Relaxed structures: Cs4IrO4

In Cs4IrO4, every Cs atom was replaced by Li, Na, Rb or Tl. Each began in the structure of Cs4IrO4, and the atoms and the lattice relaxed within its symmetry.

Cs4IrO4 (C2/m), spin-polarized, relaxed in r2SCAN:
{"group": "C2/m", "cell": {"a": 10.435, "b": 6.726, "c": 6.739, "beta": 109.1}, "sites": [["Cs", "4i", 0.1157, 0.5, 0.8441], ["Cs", "4i", 0.1907, 0, 0.5872], ["Ir", "2a", 0, 0, 0], ["O", "8j", 0.1081, 0.2014, 0.1796]]}

Cs4IrO4 (C2/m), spin-polarized, relaxed in r2SCANh:
{"group": "C2/m", "cell": {"a": 10.417, "b": 6.717, "c": 6.725, "beta": 109.11}, "sites": [["Cs", "4i", 0.1155, 0.5, 0.8438], ["Cs", "4i", 0.191, 0, 0.5872], ["Ir", "2a", 0, 0, 0], ["O", "8j", 0.1077, 0.2008, 0.1794]]}

Cs4IrO4 (C2/m), spin-polarized, relaxed in HSE06:
{"group": "C2/m", "cell": {"a": 10.552, "b": 6.729, "c": 6.861, "beta": 110.52}, "sites": [["Cs", "4i", 0.1157, 0.5, 0.8523], ["Cs", "4i", 0.1912, 0, 0.5796], ["Ir", "2a", 0, 0, 0], ["O", "8j", 0.1075, 0.2001, 0.1793]]}

Li4IrO4 (C2/m), spin-polarized, not the ground state, unstable to distortion according to a learned potential, relaxed in PBEsol:
{"group": "C2/m", "cell": {"a": 8.088, "b": 5.411, "c": 5.218, "beta": 110.13}, "sites": [["Ir", "2a", 0, 0, 0], ["Li", "4i", 0.1581, 0.5, 0.9484], ["Li", "4i", 0.2422, 0, 0.5286], ["O", "8j", 0.1611, 0.2398, 0.2081]]}

Li4IrO4 (C2/m), spin-polarized, not the ground state, unstable to distortion according to a learned potential, relaxed in HSE06:
{"group": "C2/m", "cell": {"a": 8.767, "b": 5.408, "c": 5.291, "beta": 115.68}, "sites": [["Ir", "2a", 0, 0, 0], ["Li", "4i", 0.1842, 0.5, 0.9664], ["Li", "4i", 0.237, 0.5, 0.4713], ["O", "8j", 0.1691, 0.2355, 0.1949]]}

Na4IrO4 (C2/m), spin-polarized, unstable to distortion according to a learned potential, relaxed in PBEsol:
{"group": "C2/m", "cell": {"a": 8.098, "b": 5.831, "c": 5.592, "beta": 104.01}, "sites": [["Ir", "2a", 0, 0, 0], ["Na", "4i", 0.1207, 0.5, 0.871], ["Na", "4i", 0.2013, 0, 0.5711], ["O", "8j", 0.1196, 0.2296, 0.2155]]}

Na4IrO4 (C2/m), spin-polarized, unstable to distortion according to a learned potential, relaxed in HSE06:
{"group": "C2/m", "cell": {"a": 8.137, "b": 5.841, "c": 5.648, "beta": 104.82}, "sites": [["Ir", "2a", 0, 0, 0], ["Na", "4i", 0.1197, 0.5, 0.8754], ["Na", "4i", 0.2055, 0, 0.5664], ["O", "8j", 0.1198, 0.2282, 0.2134]]}

Rb4IrO4 (C2/m), spin-polarized, relaxed in r2SCANh:
{"group": "C2/m", "cell": {"a": 9.67, "b": 6.507, "c": 6.368, "beta": 106.71}, "sites": [["Ir", "2a", 0, 0, 0], ["O", "8j", 0.107, 0.2069, 0.1915], ["Rb", "4i", 0.1206, 0.5, 0.8543], ["Rb", "4i", 0.1908, 0, 0.5904]]}

Tl4IrO4 (C2/m), spin-polarized, relaxed in PBEsol:
{"group": "C2/m", "cell": {"a": 10.788, "b": 5.743, "c": 7.487, "beta": 130.37}, "sites": [["Ir", "2a", 0, 0, 0], ["O", "8j", 0.0761, 0.2295, 0.9084], ["Tl", "4i", 0.1065, 0.5, 0.4102], ["Tl", "4i", 0.2052, 0, 0.7896]]}

Tl4IrO4 (C2/m), spin-polarized, relaxed in HSE06:
{"group": "C2/m", "cell": {"a": 11.132, "b": 5.818, "c": 8.147, "beta": 128.06}, "sites": [["Ir", "2a", 0, 0, 0], ["O", "8j", 0.0815, 0.2262, 0.9262], ["Tl", "4i", 0.0783, 0.5, 0.3466], ["Tl", "4i", 0.1998, 0, 0.7996]]}

Rb4IrO4 (C2/m), held on the lattice of Cs4IrO4, spin-polarized, relaxed in r2SCAN:
{"group": "C2/m", "cell": {"a": 10.437, "b": 6.726, "c": 6.735, "beta": 109.09}, "sites": [["Ir", "2a", 0, 0, 0], ["O", "8j", 0.1078, 0.2023, 0.1817], ["Rb", "4i", 0.1225, 0.5, 0.8811], ["Rb", "4i", 0.1983, 0, 0.5686]]}

Rb4IrO4 (C2/m), held on the lattice of Cs4IrO4, spin-polarized, relaxed in PBEsol:
{"group": "C2/m", "cell": {"a": 10.327, "b": 6.639, "c": 6.661, "beta": 109.16}, "sites": [["Ir", "2a", 0, 0, 0], ["O", "8j", 0.1088, 0.2044, 0.1833], ["Rb", "4i", 0.1219, 0.5, 0.8801], ["Rb", "4i", 0.1977, 0, 0.5693]]}

Rb4IrO4 (C2/m), held on the lattice of Cs4IrO4, spin-polarized, relaxed in HSE06:
{"group": "C2/m", "cell": {"a": 10.556, "b": 6.729, "c": 6.863, "beta": 110.53}, "sites": [["Ir", "2a", 0, 0, 0], ["O", "8j", 0.1068, 0.2011, 0.1811], ["Rb", "4i", 0.1213, 0.5, 0.8875], ["Rb", "4i", 0.2006, 0, 0.5598]]}
